Computed properties of Sc4SnGeS2 (P2/c)

This crystal was built from Sc2GeS (R-3m) by making a 2 + 2 superlattice of Ge and Sn (11-20) planes ({110} on the underlying cubic axes).

The geometry is from PBEsol (GPAW, 550 eV cutoff) under symmetry constraints. Values from the machine-learned potential PET-MAD-S 1.6 follow a separate relaxation.

Computing times, on virtual CPUs of a shared AMD EPYC server
Method | k-points | One run
PBEsol (GPAW) | 5×5×4 | 38 min on 8 CPUs
r2SCAN (VASP) | 5×5×4 | not given
SCAN+rVV10 (VASP) | 5×5×4 | not given
PET-MAD-S 1.6 | n/a | under 1 s on 1 CPU
One run is the wall time to compute the 16-atom cell from scratch, at fixed geometry with those k-points, plus any analysis of its bands, orbitals and charges, which differs between methods.

The formation energy's elemental references include the S8 molecule. The density of states is a broadened average over interpolated bands, and can be 20% or more from the value at the Fermi level itself. A review of the runs doubts the formation energy from r2SCAN (VASP), as the result may owe much to the strain of another method's geometry.

The crystal is monoclinic, P2/c (No. 13), with a = 7.135 Å, b = 7.494 Å, c = 6.097 Å, β = 108.4°. Its sites are S 2f (1/2, 0.628, 1/4), 2f (1/2, 0.121, 1/4); Sc 4g (0.289, 0.366, 0.006), 4g (0.271, 0.117, 0.506); Sn 2e (0, 0.383, 1/4); Ge 2e (0, 0.131, 3/4).

At 0 K, PET-MAD-S 1.6 finds almost no stiffness against one strain.

Property | Method and value
Formation energy (eV/atom) | PBEsol gives −1.341, PET-MAD-S 1.6 gives −1.417
Volume per atom (Å³) | PBEsol gives 19.34, PET-MAD-S 1.6 gives 20.24
Density of states within 0.4 eV of E_F (states/eV per atom) | PBEsol gives 0.56

It has no band gap in PBEsol, and the states at the Fermi level are mainly Sc d.